Crystal record: NbPtSi2 (P4/mmm)

This crystal was modelled from TiPtSi2 (Pmc21; itself made from TiSi by substitution) by replacing Ti by Nb.

The geometry is from LDA (VASP, 450 eV cutoff) under symmetry constraints. Values from the machine-learned potential PET-OMat-S follow a separate relaxation.

Computing times, on virtual CPUs of a shared server
Method | k-points | One run
LDA (VASP) | 9×8×5 | 2.1 min on 1 CPU
r2SCAN+rVV10 (VASP) | 9×8×5 | 6.6 min on 1 CPU
PET-OMat-S | n/a | under 1 s on 1 CPU
One run is the wall time to compute the 8-atom cell from scratch, at fixed geometry with those k-points, plus any analysis of its bands, orbitals and charges, which differs between methods.

A machine-learned potential finds that this structure, once disturbed, distorts and gains at least 39 meV per atom. The density of states is a broadened average over interpolated bands, and can be 20% or more from the value at the Fermi level itself.

Tetragonal, P4/mmm (No. 123), with a = 4.201 Å, c = 3.218 Å
Si 2f (0, 1/2, 0)
Nb 1b (0, 0, 1/2)
Pt 1d (1/2, 1/2, 1/2)

Property | LDA | PET-OMat-S
Formation energy (eV/atom) | −0.547 | −0.463
Volume per atom (Å³) | 14.20 | 14.83
Bulk modulus (GPa) | n/a | 181
Density of states within 0.4 eV of E_F (states/eV per atom) | 0.52 | n/a

It has no band gap in LDA.

At 0 K, PET-OMat-S finds it unstable, with imaginary vibration in a supercell of 64 atoms (down to 61i cm⁻¹).